Relaxed structures: NbN

Films of NbN were cut with (10-10) or (11-20) faces. Each has the bulk's composition, and bare surfaces. The in-plane lattice was held at the bulk's, and all atoms relaxed.

The (11-20) surface of NbN (P63/mmc), 10.4 Å film, relaxed in PBE (Quantum ESPRESSO):
28
Lattice="5.5671 0 0 0 5.1649 0 0 0 21.9446" pbc="T T F"
N 0 2.582 6.516
N 2.784 2.582 6.516
Nb 4.175 1.113 6.613
Nb 1.392 4.052 6.613
N 0 0 7.975
N 2.784 0 7.975
Nb 1.392 1.647 7.956
Nb 4.175 3.518 7.956
Nb 4.175 0.891 9.479
N 0 2.582 9.489
N 2.784 2.582 9.489
Nb 1.392 4.274 9.479
N 0 0 10.972
N 2.784 0 10.972
Nb 1.392 1.698 10.972
Nb 4.175 3.467 10.972
Nb 4.175 0.891 12.465
N 0 2.582 12.455
N 2.784 2.582 12.455
Nb 1.392 4.274 12.465
N 0 0 13.97
N 2.784 0 13.97
Nb 1.392 1.647 13.988
Nb 4.175 3.518 13.988
Nb 4.175 1.113 15.331
Nb 1.392 4.052 15.331
N 0 2.582 15.429
N 2.784 2.582 15.429
